Crystal record: RbAgCl3 (C2/c)

This crystal was modelled from KAgCl3 (C2/c) by replacing K by Rb.

How was it computed?
VASP relaxed the cell in r2SCAN, with PBE PAW potentials (Cl, Rb_sv, Ag), a 450 eV cutoff, Gaussian smearing of 0.02 eV. A copy was also relaxed with PBEsol (VASP) and the machine-learned potential SevenNet-l3i5.

Computing times, on virtual CPUs of a shared Intel Xeon server
Method | k-points | One run
r2SCAN (VASP) | 6×6×6 | not given
PBEsol (VASP) | 6×6×6 | not given
HSE06 (Quantum ESPRESSO) | 4×4×4 | 93 min on 16 CPUs
SevenNet-l3i5 | n/a | under 1 s on 1 CPU
One run is the wall time to compute the 10-atom cell from scratch, at fixed geometry with those k-points, plus any analysis of its bands, orbitals and charges, which differs between methods.

Where are the atoms?
The crystal is monoclinic, C2/c (No. 15), with a = 16.047 Å, b = 4.390 Å, c = 9.966 Å, β = 122.0°. Its sites are Cl 4e (0, 0.028, 1/4), 8f (0.1432, 0.303, 0.115); Rb 4d (1/4, 3/4, 0); Ag 4a (0, 0, 0). Rb has 8 Cl at 3.19 to 3.56 Å; Ag has 4 Cl at 2.36 to 2.49 Å.

What does the calculation predict?
Property | Method and value
Formation energy (eV/atom) | r2SCAN gives −1.225, PBEsol gives −1.063, SevenNet-l3i5 gives −1.069
Volume per atom (Å³) | r2SCAN gives 29.76, PBEsol gives 29.98, SevenNet-l3i5 gives 34.54
Bulk modulus (GPa) | r2SCAN gives 15, PBEsol gives 13, SevenNet-l3i5 gives 12
Shear modulus (GPa) | r2SCAN gives 7, PBEsol gives 6, SevenNet-l3i5 gives 7
Debye temperature from elasticity (K) | r2SCAN gives 154, PBEsol gives 140, SevenNet-l3i5 gives 158

It has no band gap in r2SCAN.

What is known of its stability?
At 0 K, SevenNet-l3i5 finds no imaginary vibration in a supercell of 40 atoms.